Relaxed structures: La2PtGa

Films of La2PtGa with (100) faces were cut to different thicknesses. Each has the bulk's composition, and bare surfaces. Indices refer to the conventional cell of the ordered crystal (P21/m). The in-plane lattice was held at the bulk's, and all atoms relaxed.

La2PtGa (P21/m), relaxed in PBEsol:
{"group": "P2_1/m", "cell": {"a": 6.036, "b": 4.325, "c": 8.326, "beta": 109.48}, "sites": [["Ga", "2e", 0.366, 0.25, 0.7065], ["La", "2e", 0.1858, 0.75, 0.4114], ["La", "2e", 0.2809, 0.25, 0.0591], ["Pt", "2e", 0.1398, 0.75, 0.7914]]}

The (100) surface of La2PtGa (P21/m), 5.7 Å film, relaxed in r2SCAN:
8
Lattice="4.3996 0 0 0 8.5207 0 0 0 17.1653" pbc="T T F"
La 1.1 3.7 6.6
La 3.3 7.227 7.209
Ga 3.3 1.787 7.711
Pt 3.3 4.376 8.482
Pt 1.1 0.024 8.683
Ga 1.1 2.613 9.454
La 1.1 5.694 9.957
La 3.3 0.7 10.565

The (100) surface of La2PtGa (P21/m), 5.7 Å film, relaxed in PBEsol:
8
Lattice="4.3242 0 0 0 8.327 0 0 0 17.1653" pbc="T T F"
La 1.081 3.615 6.631
La 3.243 7.009 7.188
Ga 3.243 1.699 7.683
Pt 3.243 4.256 8.536
Pt 1.081 0.044 8.629
Ga 1.081 2.601 9.483
La 1.081 5.618 9.977
La 3.243 0.685 10.535

The (100) surface of La2PtGa (P21/m), 11.4 Å film, relaxed in r2SCAN:
16
Lattice="4.3996 0 0 0 8.5207 0 0 0 22.8549" pbc="T T F"
Ga 3.3 1.199 6.689
La 3.3 6.713 6.961
La 1.1 3.342 7.536
Pt 1.1 8.465 7.799
Pt 3.3 4.5 9.204
La 3.3 1.088 9.731
La 1.1 6.363 10.172
Ga 1.1 3.232 10.603
Ga 3.3 7.628 12.252
La 3.3 4.497 12.683
La 1.1 1.252 13.124
Pt 1.1 6.361 13.651
Pt 3.3 2.396 15.056
La 3.3 7.518 15.319
La 1.1 4.148 15.894
Ga 1.1 1.141 16.166

The (100) surface of La2PtGa (P21/m), 11.4 Å film, relaxed in PBEsol:
16
Lattice="4.3242 0 0 0 8.327 0 0 0 22.8549" pbc="T T F"
Ga 3.243 1.136 6.69
La 3.243 6.477 6.987
La 1.081 3.227 7.56
Pt 1.081 8.259 7.756
Pt 3.243 4.379 9.241
La 3.243 1.021 9.786
La 1.081 6.251 10.178
Ga 1.081 3.166 10.596
Ga 3.243 7.448 12.259
La 3.243 4.362 12.677
La 1.081 1.266 13.069
Pt 1.081 6.234 13.614
Pt 3.243 2.354 15.099
La 3.243 7.387 15.295
La 1.081 4.136 15.868
Ga 1.081 1.15 16.165

The (100) surface of La2PtGa (P21/m), 17.1 Å film, relaxed in r2SCAN:
24
Lattice="4.3996 0 0 0 8.5207 0 0 0 28.5444" pbc="T T F"
Ga 3.3 1.206 6.654
La 3.3 6.722 6.934
La 1.1 3.347 7.518
Pt 1.1 8.492 7.747
Pt 3.3 4.503 9.205
La 3.3 1.11 9.718
La 1.1 6.404 10.113
Ga 1.1 3.272 10.582
Ga 3.3 7.678 12.179
La 3.3 4.526 12.625
La 1.1 1.303 13.228
Pt 1.1 6.446 13.52
Pt 3.3 2.354 15.024
La 3.3 7.497 15.317
La 1.1 4.274 15.92
Ga 1.1 1.122 16.365
Ga 3.3 5.528 17.962
La 3.3 2.396 18.432
La 1.1 7.69 18.827
Pt 1.1 4.297 19.339
Pt 3.3 0.308 20.797
La 3.3 5.453 21.026
La 1.1 2.078 21.611
Ga 1.1 7.594 21.891

The (100) surface of La2PtGa (P21/m), 17.1 Å film, relaxed in PBEsol:
24
Lattice="4.3242 0 0 0 8.327 0 0 0 28.5444" pbc="T T F"
Ga 3.243 1.089 6.658
La 3.243 6.422 6.977
La 1.081 3.174 7.56
Pt 1.081 8.212 7.749
Pt 3.243 4.312 9.263
La 3.243 0.981 9.749
La 1.081 6.211 10.147
Ga 1.081 3.118 10.608
Ga 3.243 7.449 12.214
La 3.243 4.351 12.638
La 1.081 1.245 13.199
Pt 1.081 6.293 13.511
Pt 3.243 2.306 15.033
La 3.243 7.355 15.345
La 1.081 4.249 15.906
Ga 1.081 1.151 16.33
Ga 3.243 5.482 17.937
La 3.243 2.389 18.398
La 1.081 7.618 18.796
Pt 1.081 4.288 19.281
Pt 3.243 0.388 20.796
La 3.243 5.426 20.985
La 1.081 2.177 21.567
Ga 1.081 7.511 21.886
